Crystal record: BiSbAs2 (Pm)

The starting structure is a calculated one from the Alexandria database (agm005770360).

Structure relaxed by r2SCAN in the program VASP. Also run on that structure: RPA@r2SCAN (VASP). Relaxed separately: PBEsol (VASP) and the machine-learned potential MACE-MPA-0.

Computing times, on virtual CPUs of a shared AMD EPYC server
Method | k-points | One run
r2SCAN (VASP) | 9×9×7 | not given
r2SCAN (GPAW) | 9×9×7 | 3.6 min on 8 CPUs
PBEsol (VASP) | 9×9×7 | not given
MVS (VASP) | 9×9×7 | not given
HSE06 (VASP) | 8×8×6 | not given
RPA@r2SCAN (VASP) | n/a | not given
MACE-MPA-0 | n/a | under 1 s on 1 CPU
One run is the wall time to compute the 4-atom cell from scratch, at fixed geometry with those k-points, plus any analysis of its bands, orbitals and charges, which differs between methods. HSE06 (VASP) takes its exact exchange from every second k-point along each axis. The RPA's time for a cell covers about twenty starts of its program, on the primitive cell and several k-meshes, which count as one run.

The RPA's numerical error is about 5 meV per atom in a crystal with a clear gap and 15 in one without, or at times three times that, so it doesn't resolve smaller differences. The density of states is a broadened average over interpolated bands, and can be 20% or more from the value at the Fermi level itself.

The crystal is monoclinic (Pm). Its primitive cell in JSON:
{"lattice_angstrom": [[4.4544, 0.0, -0.0553], [0.0, 4.1263, 0.0], [-0.5597, 0.0, 6.0567]], "species": ["As", "As", "Sb", "Bi"], "fractional": [[0.9175, 0.0, 0.5303], [0.4346, 0.5, 0.0449], [0.5124, 0.5, 0.4919], [0.0046, 0.0, 0.9986]]}

Formation energy (eV/atom): r2SCAN gives −0.019, PBEsol gives −0.010, RPA@r2SCAN gives −0.006, MACE-MPA-0 gives −0.020
Volume per atom (Å³): r2SCAN gives 27.80, PBEsol gives 26.23, MACE-MPA-0 gives 28.36
Bulk modulus (GPa): MACE-MPA-0 gives 41
Density of states at E_F (states/eV per atom): r2SCAN gives 0.07, PBEsol gives 0.07

It has no band gap in r2SCAN. It has none in HSE06 either.

At 0 K, MACE-MPA-0 finds no imaginary vibration in a supercell of 64 atoms.